Relaxed structures: ScGaO3

Biaxial strain was applied to ScGaO3 in the (0001) plane. Positive strain is tensile. The atoms and the rest of the lattice relaxed, so that the only stress is the imposed one.

ScGaO3 (R3c), -2% biaxial strain in the (0001) plane, relaxed in PBE (VASP):
{"group": "R3c", "cell": {"a": 5.125, "c": 14.205}, "sites": [["Ga", "6a", 0, 0, 0.3541], ["O", "18b", 0.0428, 0.3544, 0.9175], ["Sc", "6a", 0, 0, 0.1433]]}

ScGaO3 (R3c), -1% biaxial strain in the (0001) plane, relaxed in PBE (VASP):
{"group": "R3c", "cell": {"a": 5.177, "c": 14.08}, "sites": [["Ga", "6a", 0, 0, 0.145], ["O", "18b", 0.0215, 0.3766, 0.4159], ["Sc", "6a", 0, 0, 0.3573]]}

ScGaO3 (R3c), +1% biaxial strain in the (0001) plane, relaxed in PBE (VASP):
{"group": "R3c", "cell": {"a": 5.282, "c": 13.854}, "sites": [["Ga", "6a", 0, 0, 0.1434], ["O", "18b", 0.0216, 0.3111, 0.7495], ["Sc", "6a", 0, 0, 0.3581]]}

ScGaO3 (R3c), +2% biaxial strain in the (0001) plane, relaxed in PBE (VASP):
{"group": "R3c", "cell": {"a": 5.334, "c": 13.735}, "sites": [["Ga", "6a", 0, 0, 0.3572], ["O", "18b", 0.0442, 0.3558, 0.9172], ["Sc", "6a", 0, 0, 0.1413]]}

ScGaO3 (R3c), +2% biaxial strain in the (0001) plane, other dimensions held, relaxed in PBE (VASP):
{"group": "R3c", "cell": {"a": 5.334, "c": 13.962}, "sites": [["Ga", "6a", 0, 0, 0.3575], ["O", "18b", 0.0428, 0.3555, 0.9166], ["Sc", "6a", 0, 0, 0.1427]]}
